InGa3Al2N6 (Cm)

The starting structure is that of GaN (P6_3mc), with 1/6 of the Ga replaced by In and 1/3 of the Ga replaced by Al in one ordered arrangement.

We optimised the atoms and lattice with plane-wave PBE, keeping the symmetry. We then ran the hybrid B3LYP+D3(BJ) on the result. For comparison we relaxed it with the machine-learned potential PET-OMat-S+D3(BJ).

Computing times, on virtual CPUs of a shared Intel Xeon (Granite Rapids) server
Method | k-points | One run
PBE | 8×8×3 | 2.6 min on 1 CPU
r2SCAN | 8×8×3 | 94 s on 1 CPU
B3LYP+D3(BJ) | 4×4×2 | 3.4 min on 2 CPUs
PET-OMat-S+D3(BJ) | n/a | under 1 s on 1 CPU
One run is the wall time to compute the 12-atom cell from scratch, at fixed geometry with those k-points, plus any analysis of its bands, orbitals and charges, which differs between methods.

Property | Method and value
Band gap (eV) | PBE gives 1.67, B3LYP+D3(BJ) gives 3.32
Formation energy (eV/atom) | PBE gives −0.616, PET-OMat-S+D3(BJ) gives −0.795
Volume per atom (Å³) | PBE gives 12.03, PET-OMat-S+D3(BJ) gives 11.77
Bulk modulus (GPa) | PET-OMat-S+D3(BJ) gives 173
Harmonic-mean electron mass (m_e) | PBE gives 0.186
Harmonic-mean hole mass (m_e) | PBE gives 0.60

In PBE the gap is direct; the valence edge is mainly N p; the conduction edge is mainly N s and Ga s.

At 0 K, PET-OMat-S+D3(BJ) finds no imaginary vibration in a supercell of 24 atoms.

The crystal is monoclinic, Cm (No. 8), with a = 11.970 Å, b = 3.239 Å, c = 7.714 Å, β = 105.1°. Its sites are N 2a (0.8573, 0, 0.841), 2a (0.2397, 0, 0.104), 2a (0.5115, 0, 0.146), 2a (0.9099, 0, 0.410), 2a (0.1664, 0, 0.476), 2a (0.5663, 0, 0.769); Al 2a (0.4462, 0, 0.897), 2a (0.3920, 0, 0.271); Ga 2a (0.7225, 0, 0.951), 2a (0.1067, 0, 0.217), 2a (0.0516, 0, 0.612); In 2a (0.7799, 0, 0.556).